Orthorhombic KNa3C4N4 from first principles

This crystal was built from NaCN (Pmmn) by replacing 25% of the Na by K in an ordered pattern.

How was it computed?
r2SCAN: meta-GGA DFT (our DFT code), gave the structure
HSE06: hybrid DFT (VASP), at the r2SCAN geometry
PBEsol: plane-wave DFT (our DFT code), relaxed for itself

Computing times, on virtual CPUs of a shared AMD EPYC server
Method | k-points | One run
r2SCAN (our DFT code) | 5×5×5 | 54 s on 1 CPU
PBEsol (our DFT code) | 5×5×5 | 36 s on 1 CPU
MS2 (GPAW) | 5×5×5 | not given
HSE06 (VASP) | 3×3×3 | not given
DD-r2SCANH (VASP) | 3×3×3 | not given
RPA@r2SCAN (VASP) | n/a | not given
One run is the wall time to compute the 12-atom cell from scratch, at fixed geometry with those k-points, plus any analysis of its bands, orbitals and charges, which differs between methods. One run of DD-r2SCANH (VASP) leaves out the run for its permittivity. The RPA's time for a cell covers about twenty starts of its program, on the primitive cell and several k-meshes, which count as one run.

The formation energy's elemental references include diamond-cubic C.

Where are the atoms?
data_KNa3C4N4
_symmetry_space_group_name_H-M 'Fmm2'
_symmetry_Int_Tables_number 42
_cell_length_a 7.601
_cell_length_b 11.311
_cell_length_c 9.698
_cell_angle_alpha 90
_cell_angle_beta 90
_cell_angle_gamma 90
loop_
_atom_site_label
_atom_site_fract_x
_atom_site_fract_y
_atom_site_fract_z
C1 0 0.2443 0.3147
C2 0.2174 0 0.1828
N1 0 0.2417 0.4352
N2 0.2772 0 0.0718
K1 0 0 0.8837
Na1 0 0 0.3902
Na2 0.25 0.25 0.1087

What does the calculation predict?
Property | r2SCAN | HSE06 | PBEsol
Band gap (eV) | 5.65 | 6.81 | 4.96
Formation energy (eV/atom) | −0.341 | n/a | −0.149
Volume per atom (Å³) | 17.37 | n/a | 17.25
Harmonic-mean hole mass (m_e) | 4.22 | n/a | 3.93

In r2SCAN the gap is indirect; the valence edge is mainly C p and C s; the conduction edge is mainly C p and N p. The hybrid DD-r2SCANH in the program VASP disagrees on the band gap, giving 9.90 eV. Local-orbital LDA in the program SIESTA disagrees on the volume per atom, giving 15.72 Å³.

What is known of its stability?
At 0 K, r2SCAN finds it unstable, with imaginary vibration at the zone centre (down to 56i cm⁻¹). The RPA's numerical error is about 5 meV per atom in a crystal with a clear gap and 15 in one without, or at times three times that, so it doesn't resolve smaller differences. In RPA@r2SCAN (VASP), at the r2SCAN geometry, this crystal's formation energy from the elements is −0.380 eV/atom.